Relaxed structures: Pb5ZnS5Te

In Pb5ZnS5Te, one S atom in 10 (site 1 of 5) was replaced by Cl or Bi. All runs used one cell of 24 atoms, in which the atoms and the lattice relaxed.

Cl substituting for S (site 1 of 5) in Pb5ZnS5Te (Cm), 1 in 10, relaxed in r2SCAN:
24
Lattice="-2.3605 4.2076 6.474 -2.3555 -4.201 6.4714 9.7979 -2.1058 7.0147" pbc="T T T"
Pb 2.704 0.036 3.58
S -0.053 0.001 4.212
S 3.505 -2.099 5.497
Pb -1.483 0.017 6.573
Pb 5.224 -0.123 6.755
Zn 2.264 2.09 7.372
Zn 2.273 -2.088 7.47
S -0.002 2.098 7.774
S 0.01 -2.094 7.855
S 6.384 -2.101 8.377
S 3.088 -4.235 8.497
S 3.092 0.032 8.501
Pb 0.323 -0.033 10.062
Pb 4.6 -2.11 10.374
Pb 4.539 2.106 10.461
S -2.435 0.007 10.616
Te 6.317 -4.219 11.845
S 1.091 -2.1 11.865
Te 6.32 0.01 11.864
Pb -3.818 -0.014 12.979
Pb 2.858 0.13 13.223
Cl 4.146 -2.099 14.857
Pb 6.195 -4.264 16.222
Pb 6.198 0.062 16.22

Cl substituting for S (site 1 of 5) in Pb5ZnS5Te (Cm), 1 in 10, relaxed in PBEsol (doubtful: it relaxed to a cell whose proportions differ from the given one's by over 8%):
24
Lattice="-2.2889 4.1727 6.3281 -2.2848 -4.1669 6.3257 9.6321 -2.0877 6.9041" pbc="T T T"
Pb 2.663 0.034 3.48
S -0.062 0.007 4.137
S 3.545 -2.078 5.36
Pb -1.538 0.016 6.455
Pb 5.21 -0.093 6.608
Zn 2.255 2.069 7.225
Zn 2.286 -2.07 7.308
S 0.032 -2.074 7.698
S 0.012 2.075 7.671
S 6.362 -2.09 8.236
S 3.067 -4.197 8.362
S 3.077 0.027 8.375
Pb 0.354 -0.031 9.819
Pb 4.514 -2.095 10.159
Pb 4.404 2.093 10.224
S -2.377 0.004 10.352
S 1.219 -2.09 11.632
Te 6.212 -4.192 11.675
Te 6.206 0.017 11.681
Pb -3.764 -0.011 12.693
Pb 2.917 0.1 12.927
Cl 4.141 -2.077 14.581
Pb 6.125 -4.252 15.854
Pb 6.128 0.09 15.858

Bi substituting for S (site 1 of 5) in Pb5ZnS5Te (Cm), 1 in 10, relaxed in r2SCAN:
24
Lattice="-2.2382 4.2381 6.3632 -2.2285 -4.2184 6.3542 10.1484 -2.117 7.198" pbc="T T T"
Pb 2.848 0.017 3.719
S 0.071 0.013 4.267
S 3.474 -2.125 5.415
Pb -1.254 0.033 6.555
Pb 5.481 -0.139 6.835
Zn 2.396 -2.116 7.445
Zn 2.503 2.128 7.4
S 0.101 -2.129 7.728
S 0.201 2.148 7.704
S 6.686 -2.106 8.389
S 3.277 -4.203 8.474
S 3.255 -0.015 8.469
Pb 0.629 -0.007 10.062
Pb 4.959 -2.114 10.403
S -2.227 0.004 10.434
Pb 4.954 2.13 10.492
S 1.443 -2.092 11.772
Te 6.711 -4.208 11.937
Te 6.692 -0.008 11.925
Pb -3.491 -0.007 12.815
Pb 3.249 0.164 13.19
Bi 4.884 -2.098 14.617
Pb 6.787 -4.279 16.28
Pb 6.779 0.059 16.304

Bi substituting for S (site 1 of 5) in Pb5ZnS5Te (Cm), 1 in 10, relaxed in PBEsol (doubtful: it relaxed to a cell whose proportions differ from the given one's by over 8%):
24
Lattice="-2.1877 4.1987 6.1611 -2.1722 -4.1718 6.1495 10.0266 -2.1003 7.0089" pbc="T T T"
Pb 2.795 0.02 3.584
S 0.045 0.019 4.123
S 3.487 -2.098 5.287
Pb -1.3 0.044 6.385
Pb 5.44 -0.154 6.568
Zn 2.521 2.101 7.228
Zn 2.39 -2.086 7.283
S 0.234 2.126 7.532
S 0.109 -2.101 7.553
S 6.698 -2.09 8.167
S 3.287 -4.159 8.312
S 3.275 -0.015 8.313
Pb 0.622 -0.007 9.724
S -2.197 0.007 10.002
Pb 4.888 -2.098 10.109
Pb 4.895 2.108 10.156
S 1.562 -2.072 11.44
Te 6.632 -0.007 11.649
Te 6.662 -4.174 11.669
Pb -3.447 -0.005 12.367
Pb 3.255 0.179 12.717
Bi 4.915 -2.068 14.111
Pb 6.706 -4.295 15.685
Pb 6.697 0.116 15.721
